Ba2CaNBi (P4/mmm)

This crystal was derived from Sr3NP (Pm-3m) by replacing Sr by Ba, then replacing P by Bi, then replacing 33.3% of the Ba by Ca in an ordered pattern.

Structure relaxed by PBEsol in the program VASP. Also run on that structure: the hybrid HSE06 (VASP). Relaxed separately: the machine-learned potential PET-OMAD-S and LDA (GPAW).

Computing times, on virtual CPUs of a shared server
Method | k-points | One run
PBEsol (VASP) | 5×5×5 | not given
LDA (GPAW) | 5×5×5 | 80 s on 2 CPUs
rSCAN (GPAW) | 5×5×5 | 3.3 min on 4 CPUs
HSE06 (VASP) | 3×3×3 | not given
PET-OMAD-S | n/a | under 1 s on 1 CPU
One run is the wall time to compute the 5-atom cell from scratch, at fixed geometry with those k-points, plus any analysis of its bands, orbitals and charges, which differs between methods.

A machine-learned potential finds that this structure, once disturbed, distorts and gains at least 9 meV per atom. Spin-orbit coupling is left out of the properties listed below, though the crystal holds Bi.

The crystal is tetragonal, P4/mmm (No. 123), with a = 5.555 Å, c = 4.897 Å. Its sites are N 1d (1/2, 1/2, 1/2); Bi 1a (0, 0, 0); Ca 1c (1/2, 1/2, 0); Ba 2e (0, 1/2, 1/2).

Property | PBEsol | HSE06 | PET-OMAD-S | LDA
Band gap (eV) | 0.00 | 0.15 | n/a | 0.00
Formation energy (eV/atom) | −0.846 | n/a | −0.858 | n/a
Volume per atom (Å³) | 30.22 | n/a | 29.93 | 29.05
Bulk modulus (GPa) | 44 | n/a | 39 | n/a

It has no band gap in PBEsol.

At 0 K, PBEsol finds no imaginary vibration at the zone centre, though LDA finds a vibration that is very soft or unstable.